Relaxed structures: Ga2AlNSb2

In Ga2AlNSb2, every Al atom was replaced by B or In. Each began in the structure of Ga2AlNSb2, and the atoms and the lattice relaxed within its symmetry.

Ga2AlNSb2 (Imm2), relaxed in optB86b-vdW (VASP):
{"group": "Imm2", "cell": {"a": 3.864, "b": 12.001, "c": 5.549}, "sites": [["Al", "2a", 0, 0, 0.9004], ["Ga", "4d", 0, 0.365, 0.0536], ["N", "2b", 0, 0.5, 0.2615], ["Sb", "4d", 0, 0.1604, 0.2404]]}

Ga2AlNSb2 (Imm2), relaxed in r2SCAN+SOC (our DFT code):
{"group": "Imm2", "cell": {"a": 3.869, "b": 11.941, "c": 5.511}, "sites": [["Al", "2a", 0, 0, 0.9034], ["Ga", "4d", 0, 0.365, 0.0517], ["N", "2b", 0, 0.5, 0.2591], ["Sb", "4d", 0, 0.1608, 0.242]]}

Ga2AlNSb2 (Imm2), relaxed in mBEEF (VASP):
{"group": "Imm2", "cell": {"a": 3.873, "b": 11.91, "c": 5.497}, "sites": [["Al", "2a", 0, 0, 0.097], ["Ga", "4d", 0, 0.3643, 0.9481], ["N", "2b", 0, 0.5, 0.7412], ["Sb", "4d", 0, 0.1606, 0.7578]]}

Ga2AlNSb2 (Imm2), relaxed in LDA (CP2K):
{"group": "Imm2", "cell": {"a": 3.822, "b": 11.826, "c": 5.454}, "sites": [["Al", "2a", 0, 0, 0.0987], ["Ga", "4d", 0, 0.3644, 0.9472], ["N", "2b", 0, 0.5, 0.7388], ["Sb", "4d", 0, 0.1602, 0.7591]]}

Ga2BNSb2 (Imm2), unstable to distortion according to a learned potential, relaxed in PBEsol (our DFT code):
{"group": "Imm2", "cell": {"a": 2.775, "b": 13.509, "c": 5.732}, "sites": [["B", "2a", 0, 0, 0.1021], ["Ga", "4d", 0, 0.3557, 0.8729], ["N", "2b", 0, 0.5, 0.7207], ["Sb", "4d", 0, 0.1406, 0.8407]]}

Ga2BNSb2 (Imm2), unstable to distortion according to a learned potential, relaxed in HSE06 (our DFT code):
{"group": "Imm2", "cell": {"a": 2.708, "b": 13.705, "c": 6.147}, "sites": [["B", "2a", 0, 0, 0.8939], ["Ga", "4d", 0, 0.3595, 0.1297], ["N", "2b", 0, 0.5, 0.2811], ["Sb", "4d", 0, 0.1357, 0.1578]]}

Ga2InNSb2 (Imm2), relaxed in PBEsol (our DFT code):
{"group": "Imm2", "cell": {"a": 4.062, "b": 12.057, "c": 5.682}, "sites": [["Ga", "4d", 0, 0.3664, 0.9593], ["In", "2a", 0, 0, 0.0798], ["N", "2b", 0, 0.5, 0.7703], ["Sb", "4d", 0, 0.1707, 0.7407]]}

Ga2InNSb2 (Imm2), relaxed in optB86b-vdW (VASP):
{"group": "Imm2", "cell": {"a": 4.098, "b": 12.157, "c": 5.732}, "sites": [["Ga", "4d", 0, 0.3666, 0.9598], ["In", "2a", 0, 0, 0.0786], ["N", "2b", 0, 0.5, 0.771], ["Sb", "4d", 0, 0.171, 0.7404]]}

Ga2InNSb2 (Imm2), relaxed in r2SCAN+SOC (our DFT code):
{"group": "Imm2", "cell": {"a": 4.092, "b": 12.089, "c": 5.694}, "sites": [["Ga", "4d", 0, 0.366, 0.0401], ["In", "2a", 0, 0, 0.9204], ["N", "2b", 0, 0.5, 0.2277], ["Sb", "4d", 0, 0.1702, 0.2608]]}

Ga2InNSb2 (Imm2), relaxed in mBEEF (VASP):
{"group": "Imm2", "cell": {"a": 4.073, "b": 12.117, "c": 5.708}, "sites": [["Ga", "4d", 0, 0.3669, 0.0404], ["In", "2a", 0, 0, 0.9242], ["N", "2b", 0, 0.5, 0.2265], ["Sb", "4d", 0, 0.1711, 0.2593]]}

Ga2InNSb2 (Imm2), relaxed in HSE06 (our DFT code):
{"group": "Imm2", "cell": {"a": 4.091, "b": 12.097, "c": 5.674}, "sites": [["Ga", "4d", 0, 0.3665, 0.0395], ["In", "2a", 0, 0, 0.9217], ["N", "2b", 0, 0.5, 0.2287], ["Sb", "4d", 0, 0.1704, 0.2603]]}

Ga2InNSb2 (Imm2), relaxed in LDA (CP2K):
{"group": "Imm2", "cell": {"a": 4.035, "b": 11.97, "c": 5.641}, "sites": [["Ga", "4d", 0, 0.3654, 0.9598], ["In", "2a", 0, 0, 0.0789], ["N", "2b", 0, 0.5, 0.7708], ["Sb", "4d", 0, 0.1703, 0.7403]]}
